Orthorhombic La2YAg6Al6 from first principles

This crystal was modelled from YAu2Al2 (I4/mmm) by replacing Au by Ag, then replacing 66.7% of the Y by La in an ordered pattern.

Method
We optimised the atoms and lattice with plane-wave r2SCAN in our DFT code, keeping the symmetry. For comparison we relaxed it with the hybrid HSE06 (our DFT code), PBEsol (our DFT code) and the machine-learned potential PET-OMat-S.

Computing times, on virtual CPUs of a shared AMD EPYC server
Method | k-points | One run
r2SCAN (our DFT code) | 6×6×6 | 3.2 min on 1 CPU
r2SCAN (VASP) | 6×6×6 | not given
PBEsol (our DFT code) | 6×6×6 | 2.8 min on 1 CPU
r2SCAN+D3(BJ)-ATM (our DFT code) | 6×6×6 | 2.4 min on 4 CPUs
TM (VASP) | 6×6×6 | not given
HSE06 (our DFT code) | 6×6×6 | 2.5 min on 16 CPUs
PET-OMat-S | n/a | 1.1 s on 1 CPU
One run is the wall time to compute the 15-atom cell from scratch, at fixed geometry with those k-points, plus any analysis of its bands, orbitals and charges, which differs between methods.

HSE06 tends to make a metal's bands too wide and its moments too large, so a GGA is often nearer to measurement. The density of states is a broadened average over interpolated bands, and can be 20% or more from the value at the Fermi level itself.

Structure
The crystal is orthorhombic (Fmmm). Its primitive cell in extended XYZ format, in Å:
15
Lattice="-4.3025 -4.3025 0 2.1512 2.1512 5.6819 -8.5931 4.2907 0" pbc="T T T"
Al -8.569 2.115 2.841
Al -4.301 -2.153 2.841
Al -4.323 2.172 2.841
Al -6.417 4.266 2.841
Al -2.149 -0.002 2.841
Al -6.474 0.021 2.841
La -8.58 4.278 0
La -4.311 0.009 0
Y -8.597 -0.008 0
Ag -8.566 4.263 4.312
Ag -4.326 0.024 4.312
Ag -4.295 4.295 4.338
Ag -6.446 2.143 1.344
Ag -10.717 2.112 1.37
Ag -6.477 -2.128 1.37

Stability
At 0 K, PET-OMat-S finds no imaginary vibration in a supercell of 60 atoms.

Properties
Method | Formation energy (eV/atom) | Volume per atom (Å³) | Bulk modulus (GPa) | Density of states within 0.4 eV of E_F (states/eV per atom)
r2SCAN | −0.346 | 21.00 | n/a | 0.50
HSE06 | −0.346 | 21.19 | n/a | 0.44
PBEsol | −0.346 | 20.49 | n/a | 0.56
PET-OMat-S | −0.330 | 21.30 | 76 | n/a

It has no band gap in r2SCAN. It has none in HSE06 either.